Crystal record: Ba2AuCu (R3m)

The starting structure is a calculated one from the Alexandria database (agm003191278).

Structure relaxed by r2SCAN in our DFT code. Also run on that structure: the hybrid HSE06 (our DFT code). Relaxed separately: PBEsol (our DFT code) and the machine-learned potential SevenNet-0.

Computing times, on virtual CPUs of a shared AMD EPYC server
Method | k-points | One run
r2SCAN (our DFT code) | 10×10×10 | 2.1 min on 1 CPU
r2SCAN (GPAW) | 10×10×10 | not given
PBEsol (our DFT code) | 10×10×10 | 85 s on 1 CPU
r2SCAN+D4 (our DFT code) | 10×10×10 | 82 s on 1 CPU
OFR2 (VASP) | 10×10×10 | not given
mBEEF (VASP) | 10×10×10 | not given
HSE06 (our DFT code) | 10×10×10 | 93 s on 16 CPUs
SevenNet-0 | n/a | under 1 s on 1 CPU
One run is the wall time to compute the 4-atom cell from scratch, at fixed geometry with those k-points, plus any analysis of its bands, orbitals and charges, which differs between methods.

The Fermi velocity is from interpolated bands, which at times puts it 10 to 20% too low. HSE06 tends to make a metal's bands too wide and its moments too large, so a GGA is often nearer to measurement. The density of states is a broadened average over interpolated bands, and can be 20% or more from the value at the Fermi level itself.

The crystal is trigonal, R3m (No. 160, hexagonal axes), with a = 4.617 Å, c = 24.918 Å. Its sites are Cu 3a (0, 0, 0.4173); Ba 3a (0, 0, 0.0015), 3a (0, 0, 0.1668); Au 3a (0, 0, 0.7510).

Property | r2SCAN | HSE06 | PBEsol | SevenNet-0
Formation energy (eV/atom) | −0.405 | n/a | −0.353 | −0.425
Volume per atom (Å³) | 38.33 | n/a | 36.05 | 40.05
Bulk modulus (GPa) | n/a | n/a | 19 | 26
Density of states at E_F (states/eV per atom) | 0.64 | 0.53 | 0.67 | n/a
Shear modulus (GPa) | n/a | n/a | 8 | 9
Debye temperature from elasticity (K) | n/a | n/a | 117 | 123
Highest phonon at Γ (cm⁻¹) | n/a | n/a | 148 | 94
Mean Fermi velocity (10⁵ m/s) | 3.6 | 4.1 | 3.5 | n/a

It has no band gap in r2SCAN. It has none in HSE06 either.

At 0 K, PBEsol finds no imaginary vibration at the zone centre.